Computed properties of Sr2Ca2I3Br5 (Cm)

Sr2Ca2I3Br5 was derived from SrCaI4 (P2/m) by replacing 62.5% of the I by Br in an ordered pattern.

Method
Structure relaxed by r2SCAN+D3(BJ) in our DFT code. Relaxed separately: the hybrid HSE06+D3 (VASP).

Computing times, on virtual CPUs of a shared Intel Xeon server
Method | k-points | One run
r2SCAN+D3(BJ) (our DFT code) | 4×4×4 | 5 min on 1 CPU
r2SCAN+D3(BJ) (VASP) | 4×4×4 | not given
r2SCAN (VASP) | 4×4×4 | not given
HLE17 (VASP) | 4×4×4 | not given
HSE06+D3 (VASP) | 2×2×2 | not given
M05 (VASP) | 2×2×2 | not given
One run is the wall time to compute the 12-atom cell from scratch, at fixed geometry with those k-points, plus any analysis of its bands, orbitals and charges, which differs between methods. Semilocal runs correct the energies, forces and stresses of HSE06+D3 (VASP) for a coarse k-mesh, and a single run's time leaves them out.

Spin-orbit coupling is left out of the properties listed below, though the crystal holds I. The formation energy's elemental references include the Br2 molecule and the I2 molecule. HSE06+D3 (VASP): In tests on layered crystals, this functional mostly had a layer's own lattice within 1%, but put the layers 2 to 3% too far apart. The HSE06+D3 k-mesh is coarse, which can put its gap about 0.1 eV off.

Structure
data_Sr2Ca2I3Br5
_symmetry_space_group_name_H-M 'Cm'
_symmetry_Int_Tables_number 8
_cell_length_a 13.41
_cell_length_b 8.982
_cell_length_c 9.817
_cell_angle_alpha 90
_cell_angle_beta 128.43
_cell_angle_gamma 90
loop_
_atom_site_label
_atom_site_fract_x
_atom_site_fract_y
_atom_site_fract_z
Ca1 0.2482 0.2535 0.5023
Sr1 0.9948 0 0.9966
Sr2 0.4996 0 0.9999
Br1 0.7158 0 0.6664
I1 0.1969 0 0.6725
I2 0.2991 0 0.3309
I3 0.8012 0 0.3284
Br2 0.4829 0.2489 0.1952
Br3 0.0151 0.2505 0.8051

Properties
Band gap (eV): r2SCAN+D3(BJ) gives 4.51, HSE06+D3 gives 5.23
Formation energy (eV/atom): r2SCAN+D3(BJ) gives −2.390
Volume per atom (Å³): r2SCAN+D3(BJ) gives 38.60, HSE06+D3 gives 40.00

In r2SCAN+D3(BJ) the gap is direct in this ordered cell; the valence edge is mainly I p and Br p; the conduction edge is mainly Ca d and Sr d. Local-orbital LDA in the program SIESTA disagrees on the volume per atom, giving 34.84 Å³. The machine-learned potential MACE-MPA-0+D3(BJ) has no result, as it relaxes the crystal to another structure.

Stability
At 0 K, r2SCAN+D3(BJ) finds no imaginary vibration at the zone centre. Its r2SCAN+D3(BJ) energy of mixing from SrCaI4 and SrCaBr4 in the P2/m structure is +3 meV/atom.